Relaxed structures: CuCl

A uniaxial stress strained CuCl along [1-100]. Positive strain is tensile. The atoms and the rest of the lattice relaxed, so that the only stress is the imposed one.

CuCl (P63mc), -1.6% uniaxial strain along [1-100], relaxed in PBE:
{"group": "Cmc2_1", "cell": {"a": 3.85, "b": 6.508, "c": 6.345}, "sites": [["Cl", "4a", 0, 0.3303, 0.9958], ["Cu", "4a", 0, 0.3314, 0.6292]]}

CuCl (P63mc), -0.8% uniaxial strain along [1-100], relaxed in PBE:
{"group": "Cmc2_1", "cell": {"a": 3.834, "b": 6.561, "c": 6.333}, "sites": [["Cl", "4a", 0, 0.3319, 0.9964], ["Cu", "4a", 0, 0.3322, 0.6286]]}

CuCl (P63mc), +0.8% uniaxial strain along [1-100], relaxed in PBE:
{"group": "Cmc2_1", "cell": {"a": 3.802, "b": 6.667, "c": 6.309}, "sites": [["Cl", "4a", 0, 0.3346, 0.4976], ["Cu", "4a", 0, 0.3345, 0.1274]]}

CuCl (P63mc), +1.6% uniaxial strain along [1-100], relaxed in PBE:
{"group": "Cmc2_1", "cell": {"a": 3.786, "b": 6.72, "c": 6.298}, "sites": [["Cl", "4a", 0, 0.336, 0.4982], ["Cu", "4a", 0, 0.3357, 0.1268]]}

CuCl (P63mc), +1.6% uniaxial strain along [1-100], other dimensions held, relaxed in PBE:
{"group": "Cmc2_1", "cell": {"a": 3.819, "b": 6.72, "c": 6.321}, "sites": [["Cl", "4a", 0, 0.3349, 0.4982], ["Cu", "4a", 0, 0.335, 0.1268]]}
